Computed properties of NbPt3SSe7 (Pm)

This crystal was derived from SnPt3SSe7 (Pm; itself made from PtSe2 by substitution) by replacing Sn by Nb.

Method
PBE+D3(BJ): plane-wave DFT, gave the structure
r2SCAN+D3(BJ)-ATM: meta-GGA DFT, relaxed for itself

Computing times, on virtual CPUs of a shared Intel Xeon (Granite Rapids) server
Method | k-points | One run
PBE+D3(BJ) | 5×9×3 | 4.5 min on 1 CPU
r2SCAN+D3(BJ)-ATM | 5×9×3 | 2.5 min on 2 CPUs
One run is the wall time to compute the 12-atom cell from scratch, at fixed geometry with those k-points, plus any analysis of its bands, orbitals and charges, which differs between methods.

The density of states is a broadened average over interpolated bands, and can be 20% or more from the value at the Fermi level itself. The formation energy's elemental references include the S8 molecule.

Structure
The crystal is monoclinic (Pm). Its primitive cell in fractional coordinates:
a, b, c = 6.268, 3.64, 10.724 Å; α, β, γ = 90°, 88.96°, 90°
S 0.6772 0.5 0.884
Se 0.1505 0 0.385
Se 0.336 0.5 0.1211
Se 0.1878 0 0.868
Se 0.3143 0.5 0.6235
Se 0.65 0.5 0.3395
Se 0.8503 0 0.123
Se 0.8169 0 0.6592
Nb 0.5398 0 0.4991
Pt 0.0092 0.5 0.9926
Pt 0.9521 0.5 0.5065
Pt 0.5158 0 0.9985

Properties
Method | Formation energy (eV/atom) | Volume per atom (Å³) | Density of states within 0.4 eV of E_F (states/eV per atom)
PBE+D3(BJ) | −0.438 | 20.38 | 0.36
r2SCAN+D3(BJ)-ATM | −0.538 | 22.03 | 0.28

It has no band gap in PBE+D3(BJ), and the states at the Fermi level are mainly Se p, Nb d and Pt d. The tight-binding model GFN1-xTB has no result, as it relaxes the crystal to another structure.